CuAg (Pm-3m)

CuAg was modelled from CuZn (Pm-3m) by replacing Zn by Ag.

We optimised the atoms and lattice with plane-wave PBEsol in Quantum ESPRESSO, keeping the symmetry. For comparison we relaxed it with the machine-learned potential PET-OMat-S and r2SCAN (GPAW).

Computing times, on virtual CPUs of a shared Intel Xeon server
Method | k-points | One run
PBEsol (Quantum ESPRESSO) | 14×14×14 | 42 s on 1 CPU
r2SCAN (GPAW) | 14×14×14 | not given
PET-OMat-S | n/a | under 1 s on 1 CPU
One run is the wall time to compute the 2-atom cell from scratch, at fixed geometry with those k-points, plus any analysis of its bands, orbitals and charges, which differs between methods.

The Fermi velocity is from interpolated bands, which at times puts it 10 to 20% too low. The density of states is a broadened average over interpolated bands, and can be 20% or more from the value at the Fermi level itself.

data_CuAg
_symmetry_space_group_name_H-M 'Pm-3m'
_symmetry_Int_Tables_number 221
_cell_length_a 3.037
_cell_length_b 3.037
_cell_length_c 3.037
_cell_angle_alpha 90
_cell_angle_beta 90
_cell_angle_gamma 90
loop_
_atom_site_label
_atom_site_fract_x
_atom_site_fract_y
_atom_site_fract_z
Cu1 0 0 0
Ag1 0.5 0.5 0.5

Property | Method and value
Formation energy (eV/atom) | PBEsol gives 0.115, PET-OMat-S gives 0.107
Volume per atom (Å³) | PBEsol gives 14.00, PET-OMat-S gives 14.81, r2SCAN gives 14.48
Density of states at E_F (states/eV per atom) | PBEsol gives 0.29, r2SCAN gives 0.28
Highest phonon at Γ (cm⁻¹) | PBEsol gives 202, PET-OMat-S gives 183, r2SCAN gives 190
Mean Fermi velocity (10⁵ m/s) | PBEsol gives 12.6, r2SCAN gives 13.1

It has no band gap in PBEsol.

A sample of this composition has been made, with a cell that fits Fm-3m (Klement, 1962).

At 0 K, PBEsol finds almost no stiffness against one strain, though local-orbital optB88-vdW in the program SIESTA finds no imaginary vibration at the zone centre. In PBEsol it is unstable against its elements.